Relaxed structures: Be4Se3S

In Be4Se3S, one S atom in 4 was replaced by As, Br or Bi. All runs used one cell of 32 atoms, in which the atoms and the lattice relaxed.

As substituting for S in Be4Se3S (P-43m), 1 in 4, relaxed in PBE (VASP):
{"group": "I-43m", "cell": {"a": 10.245}, "sites": [["As", "2a", 0, 0, 0], ["Be", "8c", 0.1256, 0.1256, 0.8744], ["Be", "24g", 0.1205, 0.1205, 0.3785], ["S", "6b", 0, 0, 0.5], ["Se", "24g", 0.0001, 0.2514, 0.2514]]}

Br substituting for S in Be4Se3S (P-43m), 1 in 4, spin-polarized, relaxed in PBE (VASP):
{"group": "I-43m", "cell": {"a": 10.273}, "sites": [["Be", "8c", 0.1398, 0.1398, 0.8602], ["Be", "24g", 0.1206, 0.1206, 0.3791], ["Br", "2a", 0, 0, 0], ["S", "6b", 0, 0, 0.5], ["Se", "24g", 0.0009, 0.2523, 0.2523]]}

Bi substituting for S in Be4Se3S (P-43m), 1 in 4, relaxed in PBE (VASP):
{"group": "I-43m", "cell": {"a": 10.327}, "sites": [["Be", "8c", 0.1373, 0.1373, 0.8627], ["Be", "24g", 0.1192, 0.1192, 0.3791], ["Bi", "2a", 0, 0, 0], ["S", "6b", 0, 0, 0.5], ["Se", "24g", 0.0001, 0.2539, 0.7461]]}
